Cubic Co2AgSn from first principles

Co2AgSn was modelled from Ni2AgSn (Fm-3m; itself made from Ni3Sn by substitution) by replacing Ni by Co.

How was it computed?
GPAW relaxed the cell in PBE, with GPAW's PBE PAW data sets, plane waves to 650 eV, Gaussian smearing of 0.1 eV. A copy was also relaxed with the machine-learned potential PET-OMat-S and RPBE (Quantum ESPRESSO).

Computing times, on virtual CPUs of a shared server
Method | k-points | One run
PBE (GPAW) | 11×11×11 | 2.6 min on 2 CPUs
RPBE (Quantum ESPRESSO) | 11×11×11 | not given
LAK (VASP) | 11×11×11 | not given
PET-OMat-S | n/a | under 1 s on 1 CPU
One run is the wall time to compute the 4-atom cell from scratch, at fixed geometry with those k-points, plus any analysis of its bands, orbitals and charges, which differs between methods.

The plasma energy is the unscreened one, from the bands' slopes on the Fermi surface, which was sampled on a fine grid of its own, and not on the k-mesh. It is not the plasmon's energy, which is shifted by transitions between bands. Among metals that have been measured, Drude fits to optical data mostly come within 10% of such values for simple and noble metals. They are up to about 40% lower for transition metals and their compounds, and lower still for strongly correlated ones. Bulk Co2AgSn was computed with parallel spins. At its relaxed geometry under PBE, the lower of two antiparallel starts ends about 15 meV per magnetic atom lower, so the moment, gap and stability given are not the ground state's.

Where are the atoms?
The crystal is cubic (Fm-3m). Its primitive cell in POSCAR format:
Co2AgSn
1.0
0 3.0855 3.0855
3.0855 0 3.0855
3.0855 3.0855 0
Co Ag Sn
2 1 1
Direct
0.25 0.25 0.25
0.75 0.75 0.75
0.5 0.5 0.5
0 0 0

What does the calculation predict?
Formation energy (eV/atom): PBE gives 0.235, PET-OMat-S gives 0.205
Spin moment per atom (μB): PBE gives 0.41, RPBE gives 0.51
Volume per atom (Å³): PBE gives 14.69, PET-OMat-S gives 14.49, RPBE gives 15.28
Drude plasma energy (mean over directions), in eV: PBE gives 5.29

It has no band gap in PBE, and the states at the Fermi level are mainly Co d.

What is known of its stability?
At 0 K, PET-OMat-S finds no imaginary vibration in a supercell of 32 atoms. In PBE it is unstable against its elements.